Relaxed structures: SnPtS2Se2

The amount of Cl in SnPtS2Se2 was varied, by putting it in place of one S atom (next to 2 Pt and 1 Sn) in cells of 48 and 12 atoms. In each cell the atoms and the lattice relaxed.

Cl substituting for S (next to 2 Pt and 1 Sn) in SnPtS2Se2 (Imm2), 6.25% Cl, relaxed in PBE:
48
Lattice="7.4249 -7.5973 -0.0182 7.4249 7.5973 0.0182 -7.4249 0.025 10.5274" pbc="T T T"
Se 7.405 -5.479 1.285
Pt 5.535 -3.775 1.329
S 3.712 -2.162 1.292
S 11.137 -2.218 1.318
Se 7.433 -2.114 1.286
Cl 3.712 2.001 1.347
Se 7.445 2.118 1.303
S 11.137 2.225 1.315
Pt 9.314 3.822 1.347
Se 7.417 5.484 1.304
Pt 9.268 -3.787 1.353
Pt 5.582 3.81 1.371
S 1.84 -3.784 3.779
S 5.585 -3.784 3.779
S 1.807 3.812 3.786
S 5.618 3.812 3.786
Sn 0.025 -1.927 4.008
Sn 7.4 -1.927 4.008
Sn -0.014 1.944 3.994
Sn 7.439 1.944 3.994
Se -1.917 -0.009 4.072
Se 1.928 0.014 4.095
Se 5.497 0.014 4.095
Se 9.342 -0.009 4.072
Se 3.712 -5.891 6.43
Se 3.712 -1.661 6.582
S -0.001 -1.59 6.587
S 7.426 -1.59 6.587
Pt -1.819 0.014 6.585
Pt 1.821 0.019 6.616
Pt 5.604 0.019 6.616
Pt 9.244 0.014 6.585
S -0.003 1.624 6.57
S 7.428 1.624 6.57
Se 3.712 1.704 6.565
Se 3.712 5.927 6.563
S -5.526 0.048 9.038
S -1.898 0.048 9.038
S 1.881 0.028 9.063
S 5.544 0.028 9.063
Sn -3.712 1.903 9.081
Sn -3.712 -1.835 9.235
Se -1.784 -3.759 9.338
Sn 3.712 -1.825 9.277
Sn 3.712 1.894 9.257
Se 1.8 -3.804 9.358
Se -1.8 3.793 9.376
Se 1.784 3.839 9.357
